Relaxed structures: Ir7Ga

One point defect at a time was put into Ir7Ga: Ga vacancy; Ir-on-Ga antisite; C interstitial. The perfect cell has 32 atoms. Its lattice was held, and the atoms relaxed.

A neutral Ga vacancy in Ir7Ga (Fm-3m), 32-atom cell, relaxed in r2SCAN:
{"group": "Pm-3m", "cell": {"a": 7.683}, "sites": [["Ga", "3d", 0, 0, 0.5], ["Ir", "1a", 0, 0, 0], ["Ir", "3c", 0, 0.5, 0.5], ["Ir", "12i", 0, 0.25, 0.25], ["Ir", "12j", 0.2536, 0.2536, 0.5]]}

A neutral Ga vacancy in Ir7Ga (Fm-3m), 32-atom cell, relaxed in PBEsol:
{"group": "Pm-3m", "cell": {"a": 7.657}, "sites": [["Ga", "3d", 0, 0, 0.5], ["Ir", "1a", 0, 0, 0], ["Ir", "3c", 0, 0.5, 0.5], ["Ir", "12i", 0, 0.25, 0.25], ["Ir", "12j", 0.254, 0.254, 0.5]]}

A neutral Ir-on-Ga antisite in Ir7Ga (Fm-3m), 32-atom cell, relaxed in r2SCAN:
{"group": "Pm-3m", "cell": {"a": 7.683}, "sites": [["Ga", "3d", 0, 0, 0.5], ["Ir", "1a", 0, 0, 0], ["Ir", "1b", 0.5, 0.5, 0.5], ["Ir", "3c", 0, 0.5, 0.5], ["Ir", "12i", 0, 0.2505, 0.2505], ["Ir", "12j", 0.2512, 0.2512, 0.5]]}

A neutral Ir-on-Ga antisite in Ir7Ga (Fm-3m), 32-atom cell, relaxed in PBEsol:
{"group": "Pm-3m", "cell": {"a": 7.657}, "sites": [["Ga", "3d", 0, 0, 0.5], ["Ir", "1a", 0, 0, 0], ["Ir", "1b", 0.5, 0.5, 0.5], ["Ir", "3c", 0, 0.5, 0.5], ["Ir", "12i", 0, 0.2505, 0.2505], ["Ir", "12j", 0.2514, 0.2514, 0.5]]}

A neutral C interstitial in Ir7Ga (Fm-3m), 32-atom cell, relaxed in r2SCAN:
{"group": "P4mm", "cell": {"a": 7.683, "c": 7.683}, "sites": [["C", "1b", 0.5, 0.5, 0.2349], ["Ga", "1a", 0, 0, 0.4972], ["Ga", "1b", 0.5, 0.5, 0.5317], ["Ga", "2c", 0, 0.5, 0.9996], ["Ir", "1a", 0, 0, 0.9995], ["Ir", "1b", 0.5, 0.5, 0.9792], ["Ir", "2c", 0, 0.5, 0.5027], ["Ir", "4d", 0.2463, 0.2463, 0.9979], ["Ir", "4d", 0.2487, 0.2487, 0.5013], ["Ir", "4e", 0, 0.25, 0.7496], ["Ir", "4e", 0, 0.2507, 0.2496], ["Ir", "4f", 0.2399, 0.5, 0.2509], ["Ir", "4f", 0.2453, 0.5, 0.7514]]}

A neutral C interstitial in Ir7Ga (Fm-3m), 32-atom cell, relaxed in PBEsol:
{"group": "P4mm", "cell": {"a": 7.657, "c": 7.657}, "sites": [["C", "1b", 0.5, 0.5, 0.237], ["Ga", "1a", 0, 0, 0.4976], ["Ga", "1b", 0.5, 0.5, 0.5303], ["Ga", "2c", 0, 0.5, 0.999], ["Ir", "1a", 0, 0, 0.9997], ["Ir", "1b", 0.5, 0.5, 0.9804], ["Ir", "2c", 0, 0.5, 0.5025], ["Ir", "4d", 0.2465, 0.2465, 0.9979], ["Ir", "4d", 0.2489, 0.2489, 0.5014], ["Ir", "4e", 0, 0.25, 0.7495], ["Ir", "4e", 0, 0.2503, 0.2496], ["Ir", "4f", 0.2396, 0.5, 0.2507], ["Ir", "4f", 0.2456, 0.5, 0.7514]]}
